Relaxed structures: TiPdSi

In TiPdSi, every Ti atom was replaced by V or Ge. Each began in the structure of TiPdSi, and the atoms and the lattice relaxed within its symmetry.

GePdSi (P4/nmm), unstable to distortion according to a learned potential, relaxed in PBEsol:
{"group": "P4/nmm", "origin": 2, "cell": {"a": 3.381, "c": 8.414}, "sites": [["Ge", "2c", 0.25, 0.25, 0.7168], ["Pd", "2c", 0.25, 0.25, 0.4066], ["Si", "2a", 0.25, 0.75, 0]]}

VPdSi (P4/nmm), held on the lattice of TiPdSi, relaxed in PBEsol:
{"group": "P4/nmm", "origin": 2, "cell": {"a": 3.369, "c": 8.03}, "sites": [["Pd", "2c", 0.25, 0.25, 0.4024], ["Si", "2a", 0.25, 0.75, 0], ["V", "2c", 0.25, 0.25, 0.7551]]}
